Relaxed structures: Nb5Mo

Shear strain was applied to Nb5Mo between [001] and [110]. The strain is the decrease of the right angle between them, in hundredths of a radian. Only the atoms relaxed in the strained cells.

Nb5Mo (P4/mmm), relaxed in PBEsol (ABINIT):
{"group": "P4/mmm", "cell": {"a": 3.237, "c": 9.781}, "sites": [["Mo", "1d", 0.5, 0.5, 0.5], ["Nb", "1a", 0, 0, 0], ["Nb", "2g", 0, 0, 0.3397], ["Nb", "2h", 0.5, 0.5, 0.1674]]}

Nb5Mo (P4/mmm), relaxed in OFR2 (VASP):
{"group": "P4/mmm", "cell": {"a": 3.244, "c": 9.814}, "sites": [["Mo", "1d", 0.5, 0.5, 0.5], ["Nb", "1a", 0, 0, 0], ["Nb", "2g", 0, 0, 0.3401], ["Nb", "2h", 0.5, 0.5, 0.1671]]}

Nb5Mo (P4/mmm), +1.8% shear strain between [001] and [110], relaxed in r2SCAN (VASP):
{"group": "C2/m", "cell": {"a": 4.613, "b": 4.613, "c": 9.885, "beta": 91.03}, "sites": [["Mo", "2d", 0, 0.5, 0.5], ["Nb", "2a", 0, 0, 0], ["Nb", "4i", 0.0019, 0.5, 0.1667], ["Nb", "4i", 0.0029, 0, 0.3406]]}

Nb5Mo (P4/mmm), +1.8% shear strain between [001] and [110], relaxed in PBEsol (ABINIT):
{"group": "C2/m", "cell": {"a": 4.578, "b": 4.578, "c": 9.782, "beta": 91.03}, "sites": [["Mo", "2d", 0, 0.5, 0.5], ["Nb", "2a", 0, 0, 0], ["Nb", "4i", 0.0016, 0.5, 0.1674], ["Nb", "4i", 0.0022, 0, 0.3397]]}

Nb5Mo (P4/mmm), +1.8% shear strain between [001] and [110], relaxed in OFR2 (VASP):
{"group": "C2/m", "cell": {"a": 4.589, "b": 4.589, "c": 9.813, "beta": 91.03}, "sites": [["Mo", "2d", 0, 0.5, 0.5], ["Nb", "2a", 0, 0, 0], ["Nb", "4i", 0.002, 0.5, 0.1671], ["Nb", "4i", 0.0028, 0, 0.3401]]}

Nb5Mo (P4/mmm), +3.6% shear strain between [001] and [110], relaxed in r2SCAN (VASP):
{"group": "C2/m", "cell": {"a": 4.613, "b": 4.613, "c": 9.886, "beta": 92.06}, "sites": [["Mo", "2d", 0, 0.5, 0.5], ["Nb", "2a", 0, 0, 0], ["Nb", "4i", 0.0005, 0.5, 0.8331], ["Nb", "4i", 0.0014, 0, 0.3406]]}

Nb5Mo (P4/mmm), +3.6% shear strain between [001] and [110], relaxed in PBEsol (ABINIT):
{"group": "C2/m", "cell": {"a": 4.579, "b": 4.578, "c": 9.783, "beta": 92.06}, "sites": [["Mo", "2d", 0, 0.5, 0.5], ["Nb", "2a", 0, 0, 0], ["Nb", "4i", 0.0001, 0.5, 0.1674], ["Nb", "4i", 0.0013, 0, 0.3398]]}

Nb5Mo (P4/mmm), +3.6% shear strain between [001] and [110], relaxed in OFR2 (VASP):
{"group": "C2/m", "cell": {"a": 4.589, "b": 4.589, "c": 9.814, "beta": 92.06}, "sites": [["Mo", "2d", 0, 0.5, 0.5], ["Nb", "2a", 0, 0, 0], ["Nb", "4i", 0.0003, 0.5, 0.8328], ["Nb", "4i", 0.0012, 0, 0.3402]]}

Nb5Mo (P4/mmm), +5.4% shear strain between [001] and [110], relaxed in r2SCAN (VASP):
{"group": "C2/m", "cell": {"a": 4.614, "b": 4.613, "c": 9.888, "beta": 93.09}, "sites": [["Mo", "2d", 0, 0.5, 0.5], ["Nb", "2a", 0, 0, 0], ["Nb", "4i", 0.0005, 0, 0.6594], ["Nb", "4i", 0.0031, 0.5, 0.833]]}

Nb5Mo (P4/mmm), +5.4% shear strain between [001] and [110], relaxed in PBEsol (ABINIT):
{"group": "C2/m", "cell": {"a": 4.58, "b": 4.578, "c": 9.785, "beta": 93.09}, "sites": [["Mo", "2d", 0, 0.5, 0.5], ["Nb", "2a", 0, 0, 0], ["Nb", "4i", 0.0011, 0, 0.6602], ["Nb", "4i", 0.0031, 0.5, 0.8326]]}

Nb5Mo (P4/mmm), +5.4% shear strain between [001] and [110], relaxed in OFR2 (VASP):
{"group": "C2/m", "cell": {"a": 4.59, "b": 4.589, "c": 9.816, "beta": 93.09}, "sites": [["Mo", "2d", 0, 0.5, 0.5], ["Nb", "2a", 0, 0, 0], ["Nb", "4i", 0.0013, 0, 0.6598], ["Nb", "4i", 0.0036, 0.5, 0.8327]]}
